Zr4InC2S (P-6m2)

The starting structure is a calculated one from the Open Quantum Materials Database.

Method
r2SCAN: meta-GGA DFT (our DFT code), gave the structure
PBEsol: plane-wave DFT (our DFT code), relaxed for itself
SevenNet-0: machine-learned potential, relaxed for itself

Computing times, on virtual CPUs of a shared AMD EPYC server
Method | k-points | One run
r2SCAN (our DFT code) | 14×14×3 | 64 s on 1 CPU
PBEsol (our DFT code) | 14×14×3 | 34 s on 1 CPU
mBEEF (VASP) | 14×14×3 | not given
r2SCAN+D3(BJ)-ATM (our DFT code) | 14×14×3 | 43 s on 1 CPU
HSE06 (our DFT code) | 11×11×3 | 61 s on 6 CPUs
SevenNet-0 | n/a | under 1 s on 1 CPU
One run is the wall time to compute the 8-atom cell from scratch, at fixed geometry with those k-points, plus any analysis of its bands, orbitals and charges, which differs between methods.

The formation energy's elemental references include diamond-cubic C and the S8 molecule. The resistivity is only the part that phonons cause in a perfect, ordered crystal, by the Boltzmann equation with harmonic phonons and no thermal expansion. In tests, half of 74 compounds measured 1.1 to 2 times r2SCAN's value, or 1.2 to 2.1 times PBEsol's, in part from their defects. A quarter measured more, carbides often several times as much, and a few about a third less than was computed. The mean over directions is the inverse of the mean conductivity, and is near a polycrystal's value.

Structure
The crystal is hexagonal (P-6m2). Its primitive cell in POSCAR format:
Zr4InC2S
1.0
3.396 0 0
-1.698 2.941 0
0 0 13.5916
C S Zr In
2 1 4 1
Direct
0.6667 0.3333 0.2738
0.6667 0.3333 0.7262
0.3333 0.6667 0.5
0 0 0.3652
0 0 0.6348
0.3333 0.6667 0.1841
0.3333 0.6667 0.8159
0 0 0

Stability
At 0 K, r2SCAN finds no imaginary vibration in a supercell of 256 atoms.

Properties
Formation energy (eV/atom): r2SCAN gives −1.236, PBEsol gives −1.150, SevenNet-0 gives −1.035
Volume per atom (Å³): r2SCAN gives 16.97, PBEsol gives 16.47, SevenNet-0 gives 17.13
Resistivity from phonons at 300 K (mean over directions), in μΩ cm: r2SCAN gives 20.2, PBEsol gives 22.3
Bulk modulus (GPa): PBEsol gives 148, SevenNet-0 gives 129

It has no band gap in r2SCAN, and the states at the Fermi level are mainly Zr d. It has none in HSE06 either.